Relaxed structures: Hf4InGaN2

In Hf4InGaN2, every N atom was replaced by C or O. Each began in the structure of Hf4InGaN2, and the atoms and the lattice relaxed within its symmetry.

Hf4InGaN2 (P-6m2), relaxed in LDA (VASP):
{"group": "P-6m2", "cell": {"a": 3.177, "c": 14.058}, "sites": [["Ga", "1b", 0, 0, 0.5], ["Hf", "2g", 0, 0, 0.1716], ["Hf", "2i", "2/3", "1/3", 0.3468], ["In", "1e", "2/3", "1/3", 0], ["N", "2h", "1/3", "2/3", 0.259]]}

Hf4InGaN2 (P-6m2), relaxed in r2SCAN-L (VASP):
{"group": "P-6m2", "cell": {"a": 3.218, "c": 14.325}, "sites": [["Ga", "1b", 0, 0, 0.5], ["Hf", "2g", 0, 0, 0.1719], ["Hf", "2i", "2/3", "1/3", 0.3476], ["In", "1e", "2/3", "1/3", 0], ["N", "2h", "1/3", "2/3", 0.2601]]}

Hf4InGaN2 (P-6m2), relaxed in r2SCAN+D3(BJ) (our DFT code):
{"group": "P-6m2", "cell": {"a": 3.208, "c": 14.242}, "sites": [["Ga", "1b", 0, 0, 0.5], ["Hf", "2g", 0, 0, 0.1714], ["Hf", "2i", "2/3", "1/3", 0.3476], ["In", "1e", "2/3", "1/3", 0], ["N", "2h", "1/3", "2/3", 0.2596]]}

Hf4InGaN2 (P-6m2), relaxed in HSE06 (our DFT code):
{"group": "P-6m2", "cell": {"a": 3.221, "c": 14.332}, "sites": [["Ga", "1b", 0, 0, 0.5], ["Hf", "2g", 0, 0, 0.1717], ["Hf", "2i", "2/3", "1/3", 0.3467], ["In", "1e", "2/3", "1/3", 0], ["N", "2h", "1/3", "2/3", 0.2592]]}

Hf4InGaC2 (P-6m2), relaxed in PBEsol (our DFT code):
{"group": "P-6m2", "cell": {"a": 3.271, "c": 14.304}, "sites": [["C", "2h", "1/3", "2/3", 0.2575], ["Ga", "1b", 0, 0, 0.5], ["Hf", "2g", 0, 0, 0.1726], ["Hf", "2i", "2/3", "1/3", 0.344], ["In", "1e", "2/3", "1/3", 0]]}

Hf4InGaC2 (P-6m2), relaxed in LDA (VASP):
{"group": "P-6m2", "cell": {"a": 3.248, "c": 14.169}, "sites": [["C", "2h", "1/3", "2/3", 0.2576], ["Ga", "1b", 0, 0, 0.5], ["Hf", "2g", 0, 0, 0.1724], ["Hf", "2i", "2/3", "1/3", 0.3443], ["In", "1e", "2/3", "1/3", 0]]}

Hf4InGaC2 (P-6m2), relaxed in r2SCAN-L (VASP):
{"group": "P-6m2", "cell": {"a": 3.297, "c": 14.363}, "sites": [["C", "2h", "1/3", "2/3", 0.2581], ["Ga", "1b", 0, 0, 0.5], ["Hf", "2g", 0, 0, 0.1732], ["Hf", "2i", "2/3", "1/3", 0.3448], ["In", "1e", "2/3", "1/3", 0]]}

Hf4InGaC2 (P-6m2), relaxed in r2SCAN+D3(BJ) (our DFT code):
{"group": "P-6m2", "cell": {"a": 3.284, "c": 14.304}, "sites": [["C", "2h", "1/3", "2/3", 0.2578], ["Ga", "1b", 0, 0, 0.5], ["Hf", "2g", 0, 0, 0.1727], ["Hf", "2i", "2/3", "1/3", 0.3448], ["In", "1e", "2/3", "1/3", 0]]}

Hf4InGaC2 (P-6m2), relaxed in HSE06 (our DFT code):
{"group": "P-6m2", "cell": {"a": 3.297, "c": 14.431}, "sites": [["C", "2h", "1/3", "2/3", 0.2571], ["Ga", "1b", 0, 0, 0.5], ["Hf", "2g", 0, 0, 0.1726], ["Hf", "2i", "2/3", "1/3", 0.343], ["In", "1e", "2/3", "1/3", 0]]}

Hf4InGaO2 (P-6m2), unstable to distortion according to a learned potential, relaxed in PBEsol (our DFT code):
{"group": "P-6m2", "cell": {"a": 3.095, "c": 15.078}, "sites": [["Ga", "1b", 0, 0, 0.5], ["Hf", "2g", 0, 0, 0.1641], ["Hf", "2i", "2/3", "1/3", 0.3533], ["In", "1e", "2/3", "1/3", 0], ["O", "2h", "1/3", "2/3", 0.2595]]}

Hf4InGaO2 (P-6m2), unstable to distortion according to a learned potential, relaxed in LDA (VASP):
{"group": "P-6m2", "cell": {"a": 3.08, "c": 14.761}, "sites": [["Ga", "1b", 0, 0, 0.5], ["Hf", "2g", 0, 0, 0.1653], ["Hf", "2i", "2/3", "1/3", 0.3521], ["In", "1e", "2/3", "1/3", 0], ["O", "2h", "1/3", "2/3", 0.2592]]}

Hf4InGaO2 (P-6m2), unstable to distortion according to a learned potential, relaxed in r2SCAN-L (VASP):
{"group": "P-6m2", "cell": {"a": 3.099, "c": 15.336}, "sites": [["Ga", "1b", 0, 0, 0.5], ["Hf", "2g", 0, 0, 0.1637], ["Hf", "2i", "2/3", "1/3", 0.3555], ["In", "1e", "2/3", "1/3", 0], ["O", "2h", "1/3", "2/3", 0.2608]]}

Hf4InGaO2 (P-6m2), unstable to distortion according to a learned potential, relaxed in r2SCAN+D3(BJ) (our DFT code):
{"group": "P-6m2", "cell": {"a": 3.082, "c": 15.298}, "sites": [["Ga", "1b", 0, 0, 0.5], ["Hf", "2g", 0, 0, 0.1632], ["Hf", "2i", "2/3", "1/3", 0.3558], ["In", "1e", "2/3", "1/3", 0], ["O", "2h", "1/3", "2/3", 0.2607]]}

Hf4InGaO2 (P-6m2), unstable to distortion according to a learned potential, relaxed in HSE06 (our DFT code):
{"group": "P-6m2", "cell": {"a": 3.107, "c": 15.306}, "sites": [["Ga", "1b", 0, 0, 0.5], ["Hf", "2g", 0, 0, 0.164], ["Hf", "2i", "2/3", "1/3", 0.3552], ["In", "1e", "2/3", "1/3", 0], ["O", "2h", "1/3", "2/3", 0.261]]}
